Computed properties of Al5B2P5As2 (Imm2)

This crystal was modelled from In5Ga2P5As2 (Imm2; itself made from InP by substitution) by replacing Ga by B, then replacing In by Al.

We optimised the atoms and lattice with plane-wave r2SCAN in VASP, keeping the symmetry. We then ran the hybrid HSE06 (VASP) on the result. For comparison we relaxed it with PBEsol (VASP).

Computing times, on virtual CPUs of a shared AMD EPYC server
Method | k-points | One run
r2SCAN (VASP) | 7×7×7 | 4.8 min on 6 CPUs
PBEsol (VASP) | 7×7×7 | 2.4 min on 4 CPUs
HSE06 (VASP) | 4×4×4 | 21 min on 16 CPUs
One run is the wall time to compute the 14-atom cell from scratch, at fixed geometry with those k-points, plus any analysis of its bands, orbitals and charges, which differs between methods.

The formation energy's elemental references include orthorhombic P.

The crystal is orthorhombic (Imm2). Its primitive cell in POSCAR format:
Al5B2P5As2
1.0
0 -3.6955 0
-3.6831 0 0
1.8416 -1.8478 -18.9812
P B As Al
5 2 2 5
Direct
0.8926 0.6074 0.2148
0.1758 0.3242 0.6484
0.6006 0.8994 0.7988
0.025 0.475 0.9499
0.4686 0.0314 0.0628
0.9968 0.0032 0.0064
0.8646 0.1354 0.2708
0.3341 0.1659 0.3318
0.7535 0.7465 0.4931
0.4306 0.5694 0.1389
0.2933 0.7067 0.4133
0.7133 0.2867 0.5734
0.1381 0.8619 0.7238
0.563 0.437 0.874

Property | Method and value
Band gap (eV) | r2SCAN gives 0.83, HSE06 gives 1.30, PBEsol gives 0.39
Formation energy (eV/atom) | r2SCAN gives −0.410, PBEsol gives −0.273
Volume per atom (Å³) | r2SCAN gives 18.45, PBEsol gives 18.36
Harmonic-mean electron mass (m_e) | r2SCAN gives 0.398, PBEsol gives 0.432
Harmonic-mean hole mass (m_e) | r2SCAN gives 0.41, PBEsol gives 0.36

In r2SCAN the gap is direct; the valence edge is mainly As p and P p; the conduction edge is mainly B p and P s.

At 0 K, the machine-learned potential MACE-MPA-0 finds no imaginary vibration in a supercell of 56 atoms.